Relaxed structures: Mg6CdZnSe8

In Mg6CdZnSe8, one Mg atom in 12 (site 2 of 2) was replaced by Na or Cu. All runs used one cell of 32 atoms, in which the atoms and the lattice relaxed.

Mg6CdZnSe8 (Cmmm), relaxed in r2SCAN (VASP):
{"group": "Cmmm", "cell": {"a": 7.75, "b": 21.978, "c": 3.864}, "sites": [["Cd", "2b", 0, 0.5, 0], ["Mg", "4i", 0, 0.2487, 0], ["Mg", "8q", 0.2478, 0.1252, 0.5], ["Se", "4f", 0.25, 0.25, 0.5], ["Se", "4h", 0.2333, 0, 0.5], ["Se", "4i", 0, 0.125, 0], ["Se", "4i", 0, 0.3736, 0], ["Zn", "2a", 0, 0, 0]]}

Na substituting for Mg (site 2 of 2) in Mg6CdZnSe8 (Cmmm), 1 in 12, relaxed in LDA (VASP):
32
Lattice="0 0 -7.6597 -7.6337 0 0 3.8168 10.8756 0" pbc="T T T"
Se -5.854 0.002 -5.71
Se -1.78 0.002 -5.71
Mg -5.734 2.758 -5.745
Mg -1.9 2.758 -5.745
Se -1.845 5.437 -5.699
Se 1.845 5.437 -5.699
Mg -1.929 8.118 -5.741
Mg 1.929 8.118 -5.741
Cd -3.817 0.024 -3.83
Zn 0 0.02 -3.83
Se 0 2.645 -3.83
Se -3.817 2.761 -3.83
Mg 0 5.404 -3.83
Mg -3.817 5.476 -3.83
Se -3.817 8.161 -3.83
Se 0 8.188 -3.83
Se -5.854 0.002 -1.95
Se -1.78 0.002 -1.95
Se -1.845 5.437 -1.961
Se 1.845 5.437 -1.961
Mg -5.734 2.758 -1.915
Mg -1.9 2.758 -1.915
Mg -1.929 8.118 -1.919
Mg 1.929 8.118 -1.919
Se -3.817 2.602 0
Se 0 2.64 0
Mg 0 5.383 0
Na -3.817 5.476 0
Se 0 8.166 0
Se -3.817 8.345 0
Cd 0 10.842 0
Zn -3.817 10.866 0

Cu substituting for Mg (site 2 of 2) in Mg6CdZnSe8 (Cmmm), 1 in 12, spin-polarized, relaxed in LDA (VASP):
32
Lattice="0 0 -7.5945 -7.5768 0 0 3.7884 10.8981 0" pbc="T T T"
Se -5.584 5.463 -5.822
Se -1.992 5.463 -5.822
Mg -5.685 2.731 -5.698
Mg -1.892 2.731 -5.698
Mg -1.919 8.174 -5.714
Mg 1.919 8.174 -5.714
Se -5.81 0.011 -5.631
Se -1.766 0.011 -5.631
Cd -3.788 0.016 -3.797
Se -3.788 2.806 -3.797
Se 0 2.87 -3.797
Mg -3.788 5.45 -3.797
Mg 0 5.446 -3.797
Se -3.788 8.114 -3.797
Se 0 8.064 -3.797
Zn -3.788 10.719 -3.797
Se -5.81 0.011 -1.964
Se -1.766 0.011 -1.964
Mg -5.685 2.731 -1.896
Mg -1.892 2.731 -1.896
Mg -1.919 8.174 -1.88
Mg 1.919 8.174 -1.88
Se -5.584 5.463 -1.772
Se -1.992 5.463 -1.772
Cd -3.788 0.005 0
Se 0 2.646 0
Se -3.788 2.66 0
Mg 0 5.393 0
Cu -3.788 5.471 0
Se 0 8.198 0
Se -3.788 8.333 0
Zn -3.788 10.863 0
